AgZn2InSe4 (Pm)

The starting structure is that of CdZnS2 (P3m1), with S replaced by Se and Cd replaced by equal parts of Ag and In in one ordered arrangement.

How was it computed?
We optimised the atoms and lattice with plane-wave LDA in VASP, keeping the symmetry. For comparison we relaxed it with the machine-learned potential PET-MAD-S 1.6.

Computing times, on virtual CPUs of a shared server
Method | k-points | One run
LDA (VASP) | 4×6×4 | 4 min on 1 CPU
TPSS (VASP) | 4×6×4 | 13 min on 2 CPUs
PET-MAD-S 1.6 | n/a | under 1 s on 1 CPU
One run is the wall time to compute the 8-atom cell from scratch, at fixed geometry with those k-points, plus any analysis of its bands, orbitals and charges, which differs between methods.

Where are the atoms?
data_AgZn2InSe4
_symmetry_space_group_name_H-M 'Pm'
_symmetry_Int_Tables_number 6
_cell_length_a 6.764
_cell_length_b 4.047
_cell_length_c 7.026
_cell_angle_alpha 90
_cell_angle_beta 90.06
_cell_angle_gamma 90
loop_
_atom_site_label
_atom_site_fract_x
_atom_site_fract_y
_atom_site_fract_z
Zn1 0.9918 0.5 0.0045
Zn2 0.0037 0 0.4946
Se1 0.8803 0 0.8308
Se2 0.3572 0.5 0.0133
Se3 0.8958 0.5 0.3339
Se4 0.3578 0 0.4896
Ag1 0.5265 0.5 0.345
In1 0.4909 0 0.8216

Zn has 4 Se at 2.40 to 2.51 Å; In has 4 Se at 2.50 to 2.64 Å; Ag has 4 Se at 2.50 to 2.60 Å.

What does the calculation predict?
Property | Method and value
Formation energy (eV/atom) | LDA gives −0.463, PET-MAD-S 1.6 gives −0.652
Volume per atom (Å³) | LDA gives 24.04, PET-MAD-S 1.6 gives 25.33
Bulk modulus (GPa) | PET-MAD-S 1.6 gives 52

It has no band gap in LDA.

What is known of its stability?
At 0 K, PET-MAD-S 1.6 finds no imaginary vibration in a supercell of 32 atoms.